Computed properties of Ta3NbSe6 (Pm)

This crystal was built from Ta2Se3 (P21/m) by replacing 25% of the Ta by Nb in an ordered pattern.

How was it computed?
VASP relaxed the cell in PBEsol, with PBE PAW potentials (Se, Nb_sv, Ta_pv), a 450 eV cutoff, Gaussian smearing of 0.1 eV. A copy was also relaxed with the machine-learned potential PET-OMAD-S.

Computing times, on virtual CPUs of a shared server
Method | k-points | One run
PBEsol (VASP) | 5×9×4 | 5.4 min on 1 CPU
PET-OMAD-S | n/a | under 1 s on 1 CPU
One run is the wall time to compute the 10-atom cell from scratch, at fixed geometry with those k-points, plus any analysis of its bands, orbitals and charges, which differs between methods.

The density of states is a broadened average over interpolated bands, and can be 20% or more from the value at the Fermi level itself.

Where are the atoms?
The crystal is monoclinic (Pm). Its primitive cell in fractional coordinates:
a, b, c = 6.504, 3.365, 9.13 Å; α, β, γ = 90°, 103.73°, 90°
Se 0.7229 0.75 0.5137
Se 0.2751 0.25 0.4836
Se 0.9781 0.75 0.1577
Se 0.0219 0.25 0.8452
Se 0.4783 0.25 0.2068
Se 0.5222 0.75 0.7929
Nb 0.1132 0.75 0.636
Ta 0.8871 0.25 0.3645
Ta 0.3164 0.75 0.0014
Ta 0.6848 0.25 0.9982

What is known of its stability?
At 0 K, PET-OMAD-S finds a vibration that is very soft or unstable.

What does the calculation predict?
Property | Method and value
Formation energy (eV/atom) | PBEsol gives −0.821, PET-OMAD-S gives −0.827
Volume per atom (Å³) | PBEsol gives 19.41, PET-OMAD-S gives 19.43
Bulk modulus (GPa) | PET-OMAD-S gives 89
Density of states within 0.4 eV of E_F (states/eV per atom) | PBEsol gives 0.40

It has no band gap in PBEsol, and the states at the Fermi level are mainly Ta d and Nb d.